Relaxed structures: MoNi7

In MoNi7, every Ni atom was replaced by Co, Pd or Pt. Each began in the structure of MoNi7, and the atoms and the lattice relaxed within its symmetry.

MoNi7 (P-6m2), relaxed in optB86b-vdW (VASP):
{"group": "P-6m2", "cell": {"a": 5.022, "c": 4.082}, "sites": [["Mo", "1a", 0, 0, 0], ["Ni", "1d", "1/3", "2/3", 0.5], ["Ni", "3j", 0.002, 0.501, 0], ["Ni", "3k", 0.3383, 0.1691, 0.5]]}

MoNi7 (P-6m2), relaxed in MS-B86bl (VASP):
{"group": "P-6m2", "cell": {"a": 5.001, "c": 4.062}, "sites": [["Mo", "1a", 0, 0, 0], ["Ni", "1d", "1/3", "2/3", 0.5], ["Ni", "3j", 0.0024, 0.5012, 0], ["Ni", "3k", 0.3395, 0.1698, 0.5]]}

MoNi7 (P-6m2), relaxed in HISS (our DFT code):
{"group": "P-6m2", "cell": {"a": 4.969, "c": 4.043}, "sites": [["Mo", "1a", 0, 0, 0], ["Ni", "1d", "1/3", "2/3", 0.5], ["Ni", "3j", 0.0021, 0.5011, 0], ["Ni", "3k", 0.3353, 0.1677, 0.5]]}

MoCo7 (P-6m2), spin-polarized, relaxed in r2SCAN (our DFT code) (doubtful):
{"group": "P-6m2", "cell": {"a": 5.019, "c": 4.084}, "sites": [["Co", "1d", "1/3", "2/3", 0.5], ["Co", "3j", 0.0003, 0.5002, 0], ["Co", "3k", 0.3439, 0.172, 0.5], ["Mo", "1a", 0, 0, 0]]}

MoCo7 (P-6m2), spin-polarized, relaxed in optB86b-vdW (VASP):
{"group": "P-6m2", "cell": {"a": 5.02, "c": 3.997}, "sites": [["Co", "1d", "1/3", "2/3", 0.5], ["Co", "3j", 0.0032, 0.5016, 0], ["Co", "3k", 0.344, 0.172, 0.5], ["Mo", "1a", 0, 0, 0]]}

MoCo7 (P-6m2), spin-polarized, relaxed in MS-B86bl (VASP) (doubtful):
{"group": "P-6m2", "cell": {"a": 5.022, "c": 4.008}, "sites": [["Co", "1d", "1/3", "2/3", 0.5], ["Co", "3j", 0.002, 0.501, 0], ["Co", "3k", 0.3445, 0.1722, 0.5], ["Mo", "1a", 0, 0, 0]]}

MoCo7 (P-6m2), spin-polarized, relaxed in HSE06 (our DFT code) (doubtful):
{"group": "P-6m2", "cell": {"a": 5.11, "c": 4.37}, "sites": [["Co", "1d", "1/3", "2/3", 0.5], ["Co", "3j", 0.5017, 0.0035, 0], ["Co", "3k", 0.3233, 0.1616, 0.5], ["Mo", "1a", 0, 0, 0]]}

MoPd7 (P-6m2), relaxed in PBEsol (our DFT code):
{"group": "P-6m2", "cell": {"a": 5.494, "c": 4.457}, "sites": [["Mo", "1a", 0, 0, 0], ["Pd", "1d", "1/3", "2/3", 0.5], ["Pd", "3j", 0.0004, 0.5002, 0], ["Pd", "3k", 0.3274, 0.1637, 0.5]]}

MoPd7 (P-6m2), relaxed in optB86b-vdW (VASP):
{"group": "P-6m2", "cell": {"a": 5.533, "c": 4.487}, "sites": [["Mo", "1a", 0, 0, 0], ["Pd", "1d", "1/3", "2/3", 0.5], ["Pd", "3j", 0.0004, 0.5002, 0], ["Pd", "3k", 0.3272, 0.1636, 0.5]]}

MoPd7 (P-6m2), relaxed in MS-B86bl (VASP):
{"group": "P-6m2", "cell": {"a": 5.513, "c": 4.479}, "sites": [["Mo", "1a", 0, 0, 0], ["Pd", "1d", "1/3", "2/3", 0.5], ["Pd", "3j", 0.0006, 0.5003, 0], ["Pd", "3k", 0.3271, 0.1635, 0.5]]}

MoPd7 (P-6m2), relaxed in HSE06 (our DFT code):
{"group": "P-6m2", "cell": {"a": 5.524, "c": 4.479}, "sites": [["Mo", "1a", 0, 0, 0], ["Pd", "1d", "1/3", "2/3", 0.5], ["Pd", "3j", 0.0006, 0.5003, 0], ["Pd", "3k", 0.3247, 0.1624, 0.5]]}

MoPt7 (P-6m2), relaxed in PBEsol (our DFT code):
{"group": "P-6m2", "cell": {"a": 5.506, "c": 4.588}, "sites": [["Mo", "1a", 0, 0, 0], ["Pt", "1d", "1/3", "2/3", 0.5], ["Pt", "3j", 0.5004, 0.0008, 0], ["Pt", "3k", 0.3279, 0.164, 0.5]]}

MoPt7 (P-6m2), relaxed in optB86b-vdW (VASP):
{"group": "P-6m2", "cell": {"a": 5.549, "c": 4.618}, "sites": [["Mo", "1a", 0, 0, 0], ["Pt", "1d", "1/3", "2/3", 0.5], ["Pt", "3j", 0.5003, 0.0007, 0], ["Pt", "3k", 0.3276, 0.1638, 0.5]]}

MoPt7 (P-6m2), relaxed in MS-B86bl (VASP):
{"group": "P-6m2", "cell": {"a": 5.489, "c": 4.597}, "sites": [["Mo", "1a", 0, 0, 0], ["Pt", "1d", "1/3", "2/3", 0.5], ["Pt", "3j", 0.5004, 0.0008, 0], ["Pt", "3k", 0.3283, 0.1642, 0.5]]}

MoPt7 (P-6m2), relaxed in HISS (our DFT code):
{"group": "P-6m2", "cell": {"a": 5.465, "c": 4.637}, "sites": [["Mo", "1a", 0, 0, 0], ["Pt", "1d", "1/3", "2/3", 0.5], ["Pt", "3j", 0.5007, 0.0013, 0], ["Pt", "3k", 0.3271, 0.1635, 0.5]]}

MoPt7 (P-6m2), relaxed in HSE06 (our DFT code):
{"group": "P-6m2", "cell": {"a": 5.506, "c": 4.611}, "sites": [["Mo", "1a", 0, 0, 0], ["Pt", "1d", "1/3", "2/3", 0.5], ["Pt", "3j", 0.5005, 0.0009, 0], ["Pt", "3k", 0.327, 0.1635, 0.5]]}
